Li2FeO4 (Cmcm)

Li2FeO4 was modelled from Na2FeO4 (Cmcm) by replacing Na by Li.

How was it computed?
VASP relaxed the cell in PBEsol, with PBE PAW potentials (Li_sv, O, Fe), a 520 eV cutoff, Gaussian smearing of 0.02 eV. That geometry also served for mBJ (VASP). A copy was also relaxed with the machine-learned potential PET-OMat-S.

Computing times, on virtual CPUs of a shared Intel Xeon server
Method | k-points | One run
PBEsol (VASP) | 6×6×4 | 2.2 min on 4 CPUs
mBJ (VASP) | 6×6×4 | 13 min on 4 CPUs
PBE0 (VASP) | 3×3×2 | 17 min on 12 CPUs
PET-OMat-S | n/a | under 1 s on 1 CPU
One run is the wall time to compute the 14-atom cell from scratch, at fixed geometry with those k-points, plus any analysis of its bands, orbitals and charges, which differs between methods.

Bulk Li2FeO4 was computed with parallel spins. At its relaxed geometry under PBEsol, one antiparallel start ends about 30 meV per magnetic atom lower, so the moment, gap and stability given are not the ground state's.

Where are the atoms?
data_Li2FeO4
_symmetry_space_group_name_H-M 'Cmcm'
_symmetry_Int_Tables_number 63
_cell_length_a 5.582
_cell_length_b 8.443
_cell_length_c 6.236
_cell_angle_alpha 90
_cell_angle_beta 90
_cell_angle_gamma 90
loop_
_atom_site_label
_atom_site_fract_x
_atom_site_fract_y
_atom_site_fract_z
O1 0 0.257 0.0358
O2 0.2366 0.0237 0.25
Li1 0 0.5 0
Li2 0 0.1628 0.75
Fe1 0 0.144 0.25

Fe has 4 O at 1.64 to 1.67 Å.

What does the calculation predict?
Property | Method and value
Band gap (eV) | PBEsol gives 0.07, mBJ gives 1.43
Formation energy (eV/atom) | PBEsol gives −1.462
Spin moment per atom (μB) | PBEsol gives 0.29, mBJ gives 0.29
Volume per atom (Å³) | PBEsol gives 10.50, PET-OMat-S gives 10.90
Bulk modulus (GPa) | PET-OMat-S gives 51
Harmonic-mean electron mass (m_e) | mBJ gives 1.752
Harmonic-mean hole mass (m_e) | mBJ gives 1.90

The PBEsol gap is so narrow that the bands may be crossed or inverted.

What is known of its stability?
At 0 K, PET-OMat-S finds no imaginary vibration in a supercell of 56 atoms.